Relaxed structures: Ta2WN3

Films of Ta2WN3 with (11-20) faces were cut to different thicknesses. Each has the bulk's composition, and bare surfaces. The in-plane lattice was held at the bulk's, and all atoms relaxed.

Ta2WN3 (P-6m2), relaxed in r2SCAN:
{"group": "P-6m2", "cell": {"a": 2.917, "c": 8.609}, "sites": [["N", "1e", "2/3", "1/3", 0], ["N", "2i", "2/3", "1/3", 0.3368], ["Ta", "2g", 0, 0, 0.168], ["W", "1b", 0, 0, 0.5]]}

The (11-20) surface of Ta2WN3 (P-6m2), 4.4 Å film, relaxed in r2SCAN:
18
Lattice="8.6091 0 0 0 5.0519 0 0 0 15.9029" pbc="T T F"
Ta 1.475 2.637 6.558
Ta 7.134 2.637 6.558
N 0 4.095 6.599
N 2.88 4.154 6.613
N 5.729 4.154 6.613
W 4.305 2.657 6.715
W 4.305 0.035 7.951
N 0 1.632 7.951
N 2.787 1.622 7.951
N 5.822 1.622 7.951
Ta 1.419 4.995 7.951
Ta 7.19 4.995 7.951
W 4.305 2.657 9.188
Ta 1.475 2.637 9.344
Ta 7.134 2.637 9.344
N 0 4.095 9.304
N 2.88 4.154 9.29
N 5.729 4.154 9.29

The (11-20) surface of Ta2WN3 (P-6m2), 4.4 Å film, relaxed in PBEsol:
18
Lattice="8.5761 0 0 0 5.028 0 0 0 15.9029" pbc="T T F"
Ta 1.462 2.618 6.57
Ta 7.115 2.618 6.57
N 0 4.076 6.61
N 2.879 4.129 6.622
N 5.697 4.129 6.622
W 4.288 2.644 6.702
W 4.288 0.028 7.951
N 0 1.636 7.951
N 2.813 1.626 7.951
N 5.763 1.626 7.951
Ta 1.419 4.98 7.951
Ta 7.157 4.98 7.951
W 4.288 2.644 9.201
Ta 1.462 2.618 9.333
Ta 7.115 2.618 9.333
N 0 4.076 9.293
N 2.879 4.129 9.281
N 5.697 4.129 9.281

The (11-20) surface of Ta2WN3 (P-6m2), 5.8 Å film, relaxed in r2SCAN:
24
Lattice="8.6091 0 0 0 5.0519 0 0 0 17.3544" pbc="T T F"
Ta 1.464 2.633 6.573
Ta 7.145 2.633 6.573
N 0 4.081 6.617
N 2.908 4.116 6.627
N 5.701 4.116 6.627
W 4.305 2.641 6.705
W 4.305 0.035 7.875
N 0 1.672 7.896
N 2.878 1.673 7.942
N 5.731 1.673 7.942
Ta 1.438 5.044 7.901
Ta 7.171 5.044 7.901
N 2.878 4.199 9.413
N 5.731 4.199 9.413
Ta 1.438 2.518 9.454
Ta 7.171 2.518 9.454
W 4.305 2.561 9.479
N 0 4.198 9.459
W 4.305 0.115 10.65
N 0 1.555 10.737
N 2.908 1.59 10.727
N 5.701 1.59 10.727
Ta 1.464 0.108 10.781
Ta 7.145 0.108 10.781

The (11-20) surface of Ta2WN3 (P-6m2), 5.8 Å film, relaxed in PBEsol:
24
Lattice="8.5761 0 0 0 5.028 0 0 0 17.3544" pbc="T T F"
Ta 1.452 2.615 6.583
Ta 7.124 2.615 6.583
N 0 4.064 6.63
N 2.897 4.095 6.636
N 5.679 4.095 6.636
W 4.288 2.626 6.716
W 4.288 0.03 7.885
N 0 1.673 7.912
Ta 1.432 5.023 7.902
Ta 7.144 5.023 7.902
N 2.867 1.667 7.952
N 5.709 1.667 7.952
N 0 4.187 9.442
N 2.867 4.181 9.402
N 5.709 4.181 9.402
Ta 1.432 2.509 9.452
W 4.288 2.544 9.469
Ta 7.144 2.509 9.452
W 4.288 0.113 10.639
N 0 1.55 10.725
N 2.897 1.581 10.718
N 5.679 1.581 10.718
Ta 1.452 0.101 10.771
Ta 7.124 0.101 10.771

The (11-20) surface of Ta2WN3 (P-6m2), 7.3 Å film, relaxed in r2SCAN:
30
Lattice="8.6091 0 0 0 5.0519 0 0 0 18.8058" pbc="T T F"
Ta 1.469 2.628 6.557
Ta 7.14 2.628 6.557
N 0 4.072 6.616
N 2.911 4.13 6.637
N 5.698 4.13 6.637
W 4.305 2.651 6.679
W 4.305 0.028 7.928
N 0 1.659 7.906
Ta 1.442 5.043 7.893
Ta 7.167 5.043 7.893
N 2.903 1.664 7.963
N 5.706 1.664 7.963
Ta 1.44 2.527 9.403
W 4.305 2.512 9.403
Ta 7.169 2.527 9.403
N 0 4.232 9.403
N 2.899 4.227 9.403
N 5.71 4.227 9.403
N 2.903 1.664 10.843
N 5.706 1.664 10.843
W 4.305 0.028 10.878
N 0 1.659 10.9
Ta 1.442 5.043 10.913
Ta 7.167 5.043 10.913
W 4.305 2.651 12.127
Ta 1.469 2.628 12.249
Ta 7.14 2.628 12.249
N 0 4.072 12.19
N 2.911 4.13 12.169
N 5.698 4.13 12.169

The (11-20) surface of Ta2WN3 (P-6m2), 7.3 Å film, relaxed in PBEsol:
30
Lattice="8.5761 0 0 0 5.028 0 0 0 18.8058" pbc="T T F"
Ta 1.457 2.612 6.572
Ta 7.119 2.612 6.572
N 0 4.058 6.633
N 2.901 4.107 6.65
N 5.675 4.107 6.65
W 4.288 2.631 6.689
W 4.288 0.022 7.935
N 0 1.659 7.921
Ta 1.437 5.021 7.9
Ta 7.139 5.021 7.9
N 2.891 1.657 7.971
N 5.685 1.657 7.971
Ta 1.434 2.519 9.403
W 4.288 2.504 9.403
Ta 7.142 2.519 9.403
N 0 4.215 9.403
N 2.889 4.209 9.403
N 5.687 4.209 9.403
N 2.891 1.657 10.835
N 5.685 1.657 10.835
W 4.288 0.022 10.871
N 0 1.659 10.885
Ta 1.437 5.021 10.906
Ta 7.139 5.021 10.906
W 4.288 2.631 12.116
Ta 1.457 2.612 12.234
Ta 7.119 2.612 12.234
N 0 4.058 12.173
N 2.901 4.107 12.156
N 5.675 4.107 12.156

The (11-20) surface of Ta2WN3 (P-6m2), 8.7 Å film, relaxed in r2SCAN:
36
Lattice="8.6091 0 0 0 5.0519 0 0 0 20.2573" pbc="T T F"
Ta 1.465 2.628 6.546
Ta 7.144 2.628 6.546
N 0 4.08 6.607
N 2.915 4.127 6.628
N 5.694 4.127 6.628
W 4.305 2.646 6.696
W 4.305 0.03 7.916
N 0 1.665 7.908
Ta 1.444 5.047 7.877
Ta 7.165 5.047 7.877
N 2.906 1.667 7.975
N 5.703 1.667 7.975
Ta 1.439 2.526 9.403
W 4.305 2.522 9.442
Ta 7.17 2.526 9.403
N 0 4.216 9.402
N 2.905 4.21 9.41
N 5.704 4.21 9.41
N 2.905 1.684 10.847
N 5.704 1.684 10.847
W 4.305 5.048 10.816
Ta 1.439 0 10.854
Ta 7.17 0 10.854
N 0 1.69 10.855
W 4.305 2.556 12.341
N 0 4.191 12.35
N 2.906 4.193 12.282
N 5.703 4.193 12.282
Ta 1.444 2.521 12.38
Ta 7.165 2.521 12.38
W 4.305 0.12 13.561
N 2.915 1.601 13.629
N 5.694 1.601 13.629
Ta 1.465 0.102 13.711
Ta 7.144 0.102 13.711
N 0 1.554 13.651

The (11-20) surface of Ta2WN3 (P-6m2), 8.7 Å film, relaxed in PBEsol:
36
Lattice="8.5761 0 0 0 5.028 0 0 0 20.2573" pbc="T T F"
Ta 1.453 2.611 6.564
Ta 7.123 2.611 6.564
N 0 4.063 6.624
N 2.904 4.104 6.643
N 5.672 4.104 6.643
W 4.288 2.626 6.711
W 4.288 0.025 7.925
N 0 1.664 7.929
Ta 1.438 5.023 7.887
Ta 7.138 5.023 7.887
N 2.891 1.659 7.986
N 5.685 1.659 7.986
Ta 1.433 2.518 9.406
W 4.288 2.511 9.444
Ta 7.144 2.518 9.406
N 0 4.2 9.403
N 2.892 4.194 9.41
N 5.684 4.194 9.41
N 2.892 1.68 10.847
N 5.684 1.68 10.847
W 4.288 5.025 10.814
Ta 1.433 0.004 10.851
Ta 7.144 0.004 10.851
N 0 1.686 10.854
W 4.288 2.539 12.332
N 0 4.178 12.329
N 2.891 4.173 12.272
N 5.685 4.173 12.272
Ta 1.438 2.509 12.37
Ta 7.138 2.509 12.37
W 4.288 0.112 13.546
N 0 1.549 13.633
N 2.904 1.59 13.614
N 5.672 1.59 13.614
Ta 1.453 0.097 13.693
Ta 7.123 0.097 13.693
